Relaxed structures: Mn3Fe3Co2

The amount of Ni in Mn3Fe3Co2 was varied, by putting it in place of one Fe atom (next to 4 Fe and 4 Mn) in cells of 32 and 16 atoms. In each cell the atoms and the lattice relaxed.

Ni substituting for Fe (next to 4 Fe and 4 Mn) in Mn3Fe3Co2 (P-4m2), 16.7% Ni, spin-polarized, relaxed in PBEsol:
{"group": "I-42m", "cell": {"a": 5.607, "c": 11.208}, "sites": [["Co", "4c", 0, 0.5, 0], ["Co", "4d", 0, 0.5, 0.25], ["Fe", "2b", 0, 0, 0.5], ["Fe", "8i", 0.2471, 0.2471, 0.3752], ["Mn", "4e", 0, 0, 0.2483], ["Mn", "8i", 0.2494, 0.2494, 0.6278], ["Ni", "2a", 0, 0, 0]]}
